CuNi2I6 (C2/m)

The starting structure is that of NiI2 (R-3m), with 1/3 of the Ni replaced by Cu in one ordered arrangement.

Structure relaxed by PBE+D3(BJ) in a DFT program. Also run on that structure: r2SCAN+rVV10.

Computing times, on virtual CPUs of a shared Intel Xeon (Granite Rapids) server
Method | k-points | One run
PBE+D3(BJ) | 9×9×5 | 98 s on 16 CPUs
r2SCAN+rVV10 | 9×9×5 | 6.6 min on 8 CPUs
HSEsol | 5×5×3 | 5.9 min on 16 CPUs
One run is the wall time to compute the 9-atom cell from scratch, at fixed geometry with those k-points, plus any analysis of its bands, orbitals and charges, which differs between methods.

The density of states is a broadened average over interpolated bands, and can be 20% or more from the value at the Fermi level itself. The formation energy's elemental references include the I2 molecule. Bulk CuNi2I6 was computed with parallel spins. At its relaxed geometry under PBE+D3(BJ), the lower of two antiparallel starts ends about 20 meV per magnetic atom lower, so the moment, gap and stability given are not the ground state's.

The crystal is monoclinic (C2/m). Its primitive cell in extended XYZ format, in Å:
9
Lattice="8.5144 -1.9361 0.3485 8.5144 1.9361 0.3485 -2.095 0 7.5138" pbc="T T T"
Ni 4.268 0 5.244
Ni 10.666 0 2.967
Cu 0 0 0
I 13.245 0 3.775
I 8.065 0 2.227
I 2.696 0 0.833
I 12.238 0 7.378
I 6.869 0 5.983
I 1.689 0 4.436

Property | PBE+D3(BJ) | r2SCAN+rVV10
Formation energy (eV/atom) | −0.391 | n/a
Spin moment per atom (μB) | 0.39 | 0.50
Volume per atom (Å³) | 27.84 | n/a
Density of states at E_F (states/eV per atom) | 0.73 | 0.60

It has no band gap in PBE+D3(BJ).